Relaxed structures: Au4Ag7Sb

Films of Au4Ag7Sb were cut with (100) or (110) faces. Each has the bulk's composition, and bare surfaces. Indices refer to the conventional cell of the ordered crystal (C2/m). The in-plane lattice was held at the bulk's, and all atoms relaxed.

Au4Ag7Sb (C2/m), relaxed in PBEsol:
{"group": "C2/m", "cell": {"a": 9.203, "b": 4.121, "c": 11.669, "beta": 109.49}, "sites": [["Ag", "2a", 0, 0, 0], ["Ag", "4i", 0.0015, 0, 0.757], ["Ag", "4i", 0.1634, 0.5, 0.1622], ["Ag", "4i", 0.1678, 0.5, 0.4103], ["Au", "4i", 0.1681, 0.5, 0.919], ["Au", "4i", 0.1695, 0.5, 0.6746], ["Sb", "2c", 0, 0, 0.5]]}

Au4Ag7Sb (C2/m), relaxed in r2SCAN+D3(BJ):
{"group": "C2/m", "cell": {"a": 9.228, "b": 4.139, "c": 11.757, "beta": 109.59}, "sites": [["Ag", "2a", 0, 0, 0], ["Ag", "4i", 0.0002, 0, 0.7575], ["Ag", "4i", 0.1642, 0.5, 0.1622], ["Ag", "4i", 0.168, 0.5, 0.4097], ["Au", "4i", 0.1677, 0.5, 0.9191], ["Au", "4i", 0.1684, 0.5, 0.6751], ["Sb", "2c", 0, 0, 0.5]]}

The (100) surface of Au4Ag7Sb (C2/m), 13.0 Å film, relaxed in r2SCAN:
36
Lattice="11.8735 0 0 0 4.1669 0 0 0 24.6173" pbc="T T F"
Ag 5.751 0 6.516
Ag 2.914 0 6.596
Au 0.106 0 6.677
Au 9.185 0 6.674
Sb 7.512 2.083 7.425
Ag 4.422 2.083 7.884
Ag 1.574 2.083 7.959
Ag 10.574 2.083 8.002
Au 3.066 0 9.431
Au 5.98 0 9.368
Ag 0.15 0 9.5
Ag 9.053 0 9.478
Ag 7.444 2.083 10.644
Ag 4.537 2.083 10.834
Au 1.642 2.083 10.887
Au 10.619 2.083 10.905
Ag 6.017 0 12.222
Ag 3.124 0 12.309
Sb 9.061 0 12.309
Ag 0.231 0 12.395
Au 4.606 2.083 13.73
Au 7.503 2.083 13.712
Ag 1.711 2.083 13.784
Ag 10.678 2.083 13.973
Ag 6.098 0 15.117
Ag 9.068 0 15.14
Au 0.268 0 15.249
Au 3.182 0 15.186
Ag 7.548 2.083 16.615
Ag 1.826 2.083 16.734
Ag 4.674 2.083 16.659
Sb 10.61 2.083 17.192
Au 6.141 0 17.94
Au 8.937 0 17.943
Ag 3.334 0 18.021
Ag 0.497 0 18.102

The (100) surface of Au4Ag7Sb (C2/m), 13.0 Å film, relaxed in PBEsol:
36
Lattice="11.6691 0 0 0 4.1209 0 0 0 24.6173" pbc="T T F"
Ag 5.676 0 6.549
Au 0.092 0 6.724
Ag 2.87 0 6.654
Au 8.991 0 6.693
Sb 7.349 2.06 7.532
Ag 4.357 2.06 7.933
Ag 1.538 2.06 7.999
Ag 10.365 2.06 8.025
Au 5.903 0 9.39
Ag 0.144 0 9.513
Au 3.019 0 9.46
Ag 8.896 0 9.49
Ag 7.341 2.06 10.689
Ag 4.474 2.06 10.847
Au 1.614 2.06 10.897
Au 10.424 2.06 10.903
Ag 5.927 0 12.233
Ag 3.07 0 12.309
Sb 8.905 0 12.309
Ag 0.213 0 12.384
Au 4.527 2.06 13.72
Au 7.386 2.06 13.715
Ag 1.667 2.06 13.771
Ag 10.468 2.06 13.928
Ag 5.997 0 15.105
Ag 8.914 0 15.127
Au 0.238 0 15.228
Au 3.121 0 15.157
Ag 4.602 2.06 16.618
Ag 7.444 2.06 16.592
Ag 1.784 2.06 16.685
Sb 10.461 2.06 17.085
Au 6.048 0 17.893
Au 8.819 0 17.924
Ag 3.27 0 17.964
Ag 0.464 0 18.068

The (110) surface of Au4Ag7Sb (C2/m), 11.2 Å film, relaxed in r2SCAN:
36
Lattice="5.0916 0.0123 0 -1.4771 11.2977 0 0 0 22.9487" pbc="T T F"
Au 1.687 3.948 6.623
Ag 2.795 7.058 6.634
Au 0.827 1.299 6.682
Ag 3.571 9.89 6.651
Sb 0.259 6.165 7.322
Ag 3.355 0.583 7.705
Ag 4.202 3.347 7.697
Ag 1.028 9.083 7.706
Ag 2.597 5.387 9.006
Au 3.565 8.361 9.027
Au -0.619 11.086 9.042
Ag 1.744 2.58 9.065
Au 4.262 1.849 10.225
Au 0.044 4.634 10.201
Ag 0.979 7.514 10.167
Ag 1.879 10.363 10.24
Ag 1.694 1.098 11.474
Ag 2.56 3.865 11.465
Sb 3.501 6.753 11.474
Ag -0.649 9.629 11.484
Au 4.217 0.36 12.723
Ag 0.032 3.131 12.709
Au 1.867 8.86 12.748
Ag 0.932 5.98 12.781
Au 2.53 2.408 13.907
Au 3.438 5.145 13.922
Ag -0.686 8.108 13.942
Ag 0.167 10.914 13.883
Ag 0.033 1.614 15.243
Ag 0.883 4.411 15.242
Ag 2.8 10.16 15.252
Sb 1.652 7.329 15.627
Au 2.561 0.897 16.267
Ag 3.431 3.616 16.298
Ag 4.208 6.449 16.315
Au 0.224 9.546 16.325

The (110) surface of Au4Ag7Sb (C2/m), 11.2 Å film, relaxed in PBEsol:
36
Lattice="5.0413 0.0004 0 -1.4883 11.1146 0 0 0 22.9487" pbc="T T F"
Au 0.845 1.292 6.718
Au 1.699 3.941 6.68
Ag 2.662 6.878 6.665
Ag 3.51 9.698 6.665
Sb 0.15 6.055 7.495
Ag 3.338 0.557 7.74
Ag 4.184 3.273 7.733
Ag 0.99 8.933 7.734
Au 3.502 8.191 9.015
Au -0.651 10.902 9.044
Ag 1.739 2.53 9.084
Ag 2.581 5.291 9.051
Au 4.226 1.807 10.24
Au 0.061 4.561 10.212
Ag 0.955 7.4 10.192
Ag 1.828 10.184 10.244
Ag 1.675 1.076 11.474
Ag 2.552 3.796 11.485
Sb 3.451 6.634 11.474
Ag -0.691 9.471 11.464
Au 4.165 0.347 12.709
Ag 0.034 3.084 12.704
Au 1.8 8.706 12.737
Ag 0.906 5.868 12.756
Au 2.512 2.366 13.904
Au 3.401 5.077 13.934
Ag -0.72 7.976 13.897
Ag 0.122 10.737 13.865
Ag 0.012 1.596 15.208
Ag 0.871 4.334 15.214
Ag 2.719 9.995 15.216
Sb 1.712 7.212 15.454
Au 2.504 0.86 16.23
Ag 3.392 3.57 16.283
Ag -0.801 6.389 16.284
Au 0.162 9.326 16.269

The (110) surface of Au4Ag7Sb (C2/m), 11.2 Å film, relaxed in r2SCAN+D3(BJ):
36
Lattice="5.0567 0.0074 0 -1.4774 11.1932 0 0 0 22.9487" pbc="T T F"
Au 1.705 3.935 6.625
Ag 2.742 6.96 6.617
Ag 3.549 9.78 6.637
Au 0.846 1.288 6.673
Sb 0.22 6.106 7.367
Ag 3.349 0.568 7.713
Ag 4.195 3.309 7.71
Ag 1.019 8.994 7.71
Ag 2.583 5.338 9.022
Au 3.535 8.26 9.016
Au -0.625 10.98 9.039
Ag 1.739 2.555 9.068
Au 4.236 1.826 10.232
Au 0.05 4.593 10.208
Ag 0.967 7.45 10.179
Ag 1.857 10.261 10.239
Ag 1.681 1.086 11.474
Ag 2.546 3.828 11.473
Sb 3.471 6.687 11.474
Ag -0.66 9.539 11.476
Au 4.184 0.354 12.717
Ag 0.029 3.105 12.71
Au 1.835 8.773 12.74
Ag 0.918 5.916 12.769
Au 2.511 2.386 13.91
Au 3.408 5.113 13.932
Ag -0.698 8.028 13.927
Ag 0.146 10.811 13.881
Ag 0.014 1.605 15.236
Ag 0.867 4.372 15.239
Ag 2.747 10.065 15.238
Sb 1.666 7.261 15.582
Au 2.517 0.885 16.276
Ag 3.394 3.594 16.311
Ag 4.2 6.413 16.332
Au 0.181 9.431 16.324
